Relaxed structures: Sr2TiNbO6

In Sr2TiNbO6, every Sr atom was replaced by Ca, Ba or Pb. Each began in the structure of Sr2TiNbO6, and the atoms and the lattice relaxed within its symmetry.

Pb2TiNbO6 (P4/mmm), relaxed in PBE (VASP):
{"group": "P4/mmm", "cell": {"a": 4.029, "c": 8.06}, "sites": [["Nb", "1d", 0.5, 0.5, 0.5], ["O", "2e", 0, 0.5, 0.5], ["O", "2f", 0, 0.5, 0], ["O", "2h", 0.5, 0.5, 0.2484], ["Pb", "2g", 0, 0, 0.2314], ["Ti", "1c", 0.5, 0.5, 0]]}

Ba2TiNbO6 (P4/mmm), held on the lattice of Sr2TiNbO6, relaxed in PBE (VASP):
{"group": "P4/mmm", "cell": {"a": 4.005, "c": 8.016}, "sites": [["Ba", "2g", 0, 0, 0.2398], ["Nb", "1d", 0.5, 0.5, 0.5], ["O", "2e", 0, 0.5, 0.5], ["O", "2f", 0, 0.5, 0], ["O", "2h", 0.5, 0.5, 0.2494], ["Ti", "1c", 0.5, 0.5, 0]]}
